Crystal record: Ir3Te4 (R-3m)

This crystal was modelled from Pt3Te4 (R-3m) by replacing Pt by Ir.

r2SCAN+rVV10: meta-GGA DFT (VASP), gave the structure
rev-vdW-DF2: plane-wave DFT (VASP), relaxed for itself

Computing times, on virtual CPUs of a shared AMD EPYC server
Method | k-points | One run
r2SCAN+rVV10 (VASP) | 11×11×11 | 3.8 min on 8 CPUs
rev-vdW-DF2 (VASP) | 11×11×11 | 2.8 min on 8 CPUs
OFR2 (VASP) | 11×11×11 | 5.8 min on 2 CPUs
One run is the wall time to compute the 7-atom cell from scratch, at fixed geometry with those k-points, plus any analysis of its bands, orbitals and charges, which differs between methods.

The density of states is a broadened average over interpolated bands, and can be 20% or more from the value at the Fermi level itself.

Formation energy (eV/atom): r2SCAN+rVV10 gives −0.087, rev-vdW-DF2 gives −0.032
Volume per atom (Å³): r2SCAN+rVV10 gives 23.34, rev-vdW-DF2 gives 23.48
Density of states at E_F (states/eV per atom): r2SCAN+rVV10 gives 0.85, rev-vdW-DF2 gives 0.89

It has no band gap in r2SCAN+rVV10, and the states at the Fermi level are mainly Ir d and Te p.

Trigonal, R-3m (No. 166, hexagonal axes), with a = 3.974 Å, c = 35.829 Å
Te 6c (0, 0, 0.2957), 6c (0, 0, 0.4463)
Ir 3a (0, 0, 0), 6c (0, 0, 0.1518)